Relaxed structures: Zn2Ga3AlO8

In Zn2Ga3AlO8, every Ga atom was replaced by Sc or In. Each began in the structure of Zn2Ga3AlO8, and the atoms and the lattice relaxed within its symmetry.

Zn2Sc3AlO8 (R-3m), held on the lattice of Zn2Ga3AlO8, relaxed in PBEsol (Quantum ESPRESSO):
{"group": "R-3m", "cell": {"a": 5.877, "c": 14.266}, "sites": [["Al", "3b", 0, 0, 0.5], ["O", "6c", 0, 0, 0.2574], ["O", "18h", 0.0319, 0.516, 0.2461], ["Sc", "9e", 0, 0.5, 0], ["Zn", "6c", 0, 0, 0.1241]]}
